GeSeTe (C2/m)

The starting structure is a calculated one from the Alexandria database (agm002069064).

We optimised the atoms and lattice with plane-wave r2SCAN+D3(BJ) in our DFT code, keeping the symmetry. We then ran the hybrid HSE06+D3(BJ) (our DFT code) and vdW-DF3-opt2 (Quantum ESPRESSO) on the result. For comparison we relaxed it with rVV10 (our DFT code).

Computing times, on virtual CPUs of a shared AMD EPYC server
Method | k-points | One run
r2SCAN+D3(BJ) (our DFT code) | 10×6×10 | 2.5 min on 1 CPU
r2SCAN+D3(BJ) (VASP) | 10×6×10 | not given
rVV10 (our DFT code) | 10×6×10 | 2.1 min on 1 CPU
vdW-DF3-opt2 (Quantum ESPRESSO) | 10×6×10 | not given
r2SCAN+D3(BJ)+SOC (our DFT code) | 10×6×10 | 80 s on 4 CPUs
HSE06+D3(BJ) (our DFT code) | 10×6×10 | 49 s on 16 CPUs
One run is the wall time to compute the 6-atom cell from scratch, at fixed geometry with those k-points, plus any analysis of its bands, orbitals and charges, which differs between methods.

HSE06+D3(BJ) tends to make a metal's bands too wide and its moments too large, so a GGA is often nearer to measurement. vdW-DF3-opt2 is a nonlocal van der Waals functional of the third generation, whose exchange and kernel were fitted together to molecular dimers. The density of states is a broadened average over interpolated bands, and can be 20% or more from the value at the Fermi level itself.

The crystal is monoclinic (C2/m). Its primitive cell in POSCAR format:
GeSeTe
1.0
0 3.7346 0
-0.4475 0 6.4851
7.238 -1.8673 -0.0365
Ge Se Te
2 2 2
Direct
0.1028 0.136 0.2056
0.8972 0.864 0.7944
0.3042 0.7366 0.6085
0.6958 0.2634 0.3915
0.064 0.7384 0.1281
0.936 0.2616 0.8719

Property | Method and value
Formation energy (eV/atom) | r2SCAN+D3(BJ) gives −0.114, rVV10 gives −0.083
Volume per atom (Å³) | r2SCAN+D3(BJ) gives 29.21, rVV10 gives 29.88
Bulk modulus (GPa) | rVV10 gives 29
Density of states at E_F (states/eV per atom) | r2SCAN+D3(BJ) gives 0.34, HSE06+D3(BJ) gives 0.17, rVV10 gives 0.42, vdW-DF3-opt2 gives 0.44
Highest phonon at Γ (cm⁻¹) | rVV10 gives 266

It has no band gap in r2SCAN+D3(BJ). It has none in HSE06+D3(BJ) either.

At 0 K, rVV10 finds no imaginary vibration at the zone centre.